Triclinic Hf2ZrPtS8 from first principles

This crystal was modelled from HfPtS4 (C2/m; itself made from HfS2 by substitution) by replacing 50% of the Pt by Zr in an ordered pattern.

The geometry is from PBE+D3(BJ) (420 eV cutoff) under symmetry constraints. Single-point runs followed with the hybrid PBE0. Values from the machine-learned potential PET-OMat-S+D3(BJ) follow a separate relaxation.

Computing times, on virtual CPUs of a shared Intel Xeon (Granite Rapids) server
Method | k-points | One run
PBE+D3(BJ) | 5×5×4 | 2.6 min on 1 CPU
r2SCAN+D3(BJ) | 5×5×4 | 1.7 min on 4 CPUs
PBE0 | 3×3×3 | 6.5 min on 2 CPUs
PET-OMat-S+D3(BJ) | n/a | under 1 s on 1 CPU
One run is the wall time to compute the 12-atom cell from scratch, at fixed geometry with those k-points, plus any analysis of its bands, orbitals and charges, which differs between methods.

The PBE0 k-mesh misses a band edge, which was reached by a step of 0.36 eV along the PBE+D3(BJ) bands. Spin-orbit coupling is left out of the properties listed below, though the crystal holds Pt. The formation energy's elemental references include the S8 molecule.

The crystal is triclinic (P-1). Its primitive cell in fractional coordinates:
a, b, c = 6.736, 6.723, 7.108 Å; α, β, γ = 105.28°, 74.34°, 63.88°
S 0.961 0.2968 0.8328
S 0.4669 0.7863 0.3397
S 0.5331 0.2137 0.6603
S 0.039 0.7032 0.1672
S 0.9466 0.3082 0.3419
S 0.472 0.7861 0.818
S 0.528 0.2139 0.182
S 0.0534 0.6918 0.6581
Hf 0.5 0.5 0
Hf 0 0 0.5
Zr 0 0 0
Pt 0.5 0.5 0.5

Band gap (eV): PBE+D3(BJ) gives 0.50, PBE0 gives 1.94
Formation energy (eV/atom): PBE+D3(BJ) gives −1.302, PET-OMat-S+D3(BJ) gives −1.318
Volume per atom (Å³): PBE+D3(BJ) gives 20.80, PET-OMat-S+D3(BJ) gives 20.72
Bulk modulus (GPa): PBE+D3(BJ) gives 38, PET-OMat-S+D3(BJ) gives 46

In PBE+D3(BJ) the gap is indirect; the valence edge is mainly S p; the conduction edge is mainly S p and Pt d.

At 0 K, PBE+D3(BJ) finds it unstable, with imaginary vibration at the zone centre (down to 80i cm⁻¹).